Computed properties of Mg7PbS4Se2Te2 (I4mm)

Mg7PbS4Se2Te2 was built from Pb4S2SeTe (P4mm; itself made from PbS by substitution) by replacing 87.5% of the Pb by Mg in an ordered pattern.

Method
VASP relaxed the cell in r2SCAN, with PBE PAW potentials (Mg, S, Se, Te, Pb_d), a 450 eV cutoff, Gaussian smearing of 0.1 eV. That geometry also served for the hybrid HSE06 (VASP).

Computing times, on virtual CPUs of a shared Intel Xeon server
Method | k-points | One run
r2SCAN (VASP) | 5×5×5 | 4.9 min on 2 CPUs
TASK (VASP) | 5×5×5 | 13 min on 1 CPU
HSE06 (VASP) | 6×6×6 | 42 min on 16 CPUs
One run is the wall time to compute the 16-atom cell from scratch, at fixed geometry with those k-points, plus any analysis of its bands, orbitals and charges, which differs between methods. HSE06 (VASP) takes its exact exchange from every second k-point along each axis.

Spin-orbit coupling is left out of the properties listed below, though the crystal holds Pb and Te. The formation energy's elemental references include the S8 molecule.

Structure
data_Mg7PbS4Se2Te2
_symmetry_space_group_name_H-M 'I4mm'
_symmetry_Int_Tables_number 107
_cell_length_a 5.624
_cell_length_b 5.624
_cell_length_c 22.081
_cell_angle_alpha 90
_cell_angle_beta 90
_cell_angle_gamma 90
loop_
_atom_site_label
_atom_site_fract_x
_atom_site_fract_y
_atom_site_fract_z
S1 0 0 0.2432
S2 0 0 0.7554
S3 0 0.5 0.128
Se1 0 0 0.0087
Se2 0 0 0.4934
Te1 0 0.5 0.3748
Mg1 0 0.5 0.0093
Mg2 0 0 0.3615
Mg3 0 0 0.8712
Mg4 0 0.5 0.2435
Mg5 0 0 0.1289
Pb1 0 0 0.6263

Stability
At 0 K, the machine-learned potential PET-OMat-S finds it unstable, with imaginary vibration at the zone centre (down to 72i cm⁻¹). Its r2SCAN energy of mixing from Pb4S2SeTe and Mg4S2SeTe in the P4mm structure is +53 meV/atom.

Properties
Band gap (eV): r2SCAN gives 1.04, HSE06 gives 1.18
Formation energy (eV/atom): r2SCAN gives −1.230
Volume per atom (Å³): r2SCAN gives 21.83
Harmonic-mean electron mass (m_e): r2SCAN gives 0.369

In r2SCAN the gap is indirect; the valence edge is mainly S p and Pb s; the conduction edge is mainly Mg s. TASK in the program VASP disagrees on the band gap, giving 2.37 eV. PBEsol in the program VASP disagrees on the band gap, giving 0.57 eV.